Relaxed structures: In2Al3P2As3

Films of In2Al3P2As3 with (11-20) faces were cut to different thicknesses. Each has the bulk's composition, and bare surfaces. Indices refer to the conventional cell of the ordered crystal (R3m). The in-plane lattice was held at the bulk's, and all atoms relaxed.

In2Al3P2As3 (R3m), relaxed in LDA (Quantum ESPRESSO):
{"group": "R3m", "cell": {"a": 4.036, "c": 49.517}, "sites": [["Al", "3a", 0, 0, 0.197], ["Al", "3a", 0, 0, 0.4035], ["Al", "3a", 0, 0, 0.7985], ["As", "3a", 0, 0, 0.0544], ["As", "3a", 0, 0, 0.2459], ["As", "3a", 0, 0, 0.8478], ["In", "3a", 0, 0, 0.0017], ["In", "3a", 0, 0, 0.5998], ["P", "3a", 0, 0, 0.4511], ["P", "3a", 0, 0, 0.6504]]}

The (11-20) surface of In2Al3P2As3 (R3m), 4.0 Å film, relaxed in LDA (Quantum ESPRESSO):
20
Lattice="16.6699 0.0004 0 -0.9773 6.9218 0 0 0 15.0215" pbc="T T F"
As 11.467 5.274 6.078
P 15.486 1.258 6.207
As 8.669 2.494 6.305
As 1.945 4.091 6.285
P 4.805 6.736 6.5
In 13.295 0.54 7.172
Al 9.424 4.616 7.195
Al 6.565 1.848 7.284
In -0.337 3.353 7.258
Al 2.732 6.13 7.316
Al 3.221 2.669 7.705
Al 6.076 5.309 7.737
Al 9.913 1.155 7.827
In 12.807 4.001 7.85
In -0.826 6.814 7.763
P 5.294 3.276 8.521
As 2.434 0.63 8.736
As 8.18 5.955 8.717
P 14.997 4.719 8.815
As 11.956 1.813 8.943

The (11-20) surface of In2Al3P2As3 (R3m), 6.1 Å film, relaxed in LDA (Quantum ESPRESSO):
30
Lattice="16.6699 0.0004 0 -0.9773 6.9218 0 0 0 17.0431" pbc="T T F"
As 11.618 5.058 6.099
P 15.717 1.03 6.213
As 8.749 2.368 6.313
As 2.185 3.872 6.311
P 4.958 6.616 6.467
In 13.323 0.531 6.72
In -0.305 3.357 6.823
Al 9.376 4.636 6.886
Al 6.492 1.891 6.993
Al 2.758 6.126 6.961
In 16.504 0.222 8.522
As 2.456 0.584 8.522
Al 9.509 1.533 8.522
As 11.951 1.808 8.522
Al 2.945 3.024 8.522
P 5.316 3.276 8.522
In 12.474 4.352 8.522
P 15.013 4.664 8.522
Al 5.721 5.671 8.522
As 8.171 5.997 8.522
Al 6.492 1.891 10.05
Al 2.758 6.126 10.082
In -0.305 3.357 10.22
Al 9.376 4.636 10.157
In 13.323 0.531 10.323
P 4.958 6.616 10.576
As 8.749 2.368 10.73
As 2.185 3.872 10.732
P 15.717 1.03 10.831
As 11.618 5.058 10.944

The (11-20) surface of In2Al3P2As3 (R3m), 8.1 Å film, relaxed in LDA (Quantum ESPRESSO):
40
Lattice="16.6699 0.0004 0 -0.9773 6.9218 0 0 0 19.0646" pbc="T T F"
As 11.573 5.078 5.992
P 15.734 1.026 6.16
As 8.739 2.368 6.319
As 2.213 3.874 6.3
P 4.951 6.623 6.535
In 13.373 0.471 6.785
In -0.231 3.291 6.931
Al 9.412 4.597 6.983
Al 2.787 6.077 7.113
Al 6.541 1.859 7.161
In 12.578 4.259 8.274
In 16.565 0.141 8.379
Al 9.612 1.452 8.405
Al 2.996 2.947 8.424
P 15.07 4.607 8.544
Al 5.771 5.614 8.482
As 2.487 0.538 8.611
As 12.027 1.753 8.56
P 5.346 3.239 8.613
As 8.206 5.947 8.592
P 15.559 1.146 10.521
As 8.695 2.486 10.473
As 1.998 3.999 10.453
As 11.539 5.214 10.505
P 4.858 6.7 10.452
Al 6.26 2.153 10.582
Al 2.507 6.408 10.64
In 16.076 3.602 10.685
Al 9.123 4.913 10.659
In 13.066 0.798 10.79
Al 6.052 5.32 11.903
Al 3.275 2.616 11.952
Al 9.901 1.136 12.082
In -0.72 6.752 12.134
In 12.884 3.932 12.28
P 5.44 3.163 12.53
As 8.25 5.829 12.745
As 2.702 0.413 12.765
P 15.245 4.487 12.904
As 12.061 1.617 13.073
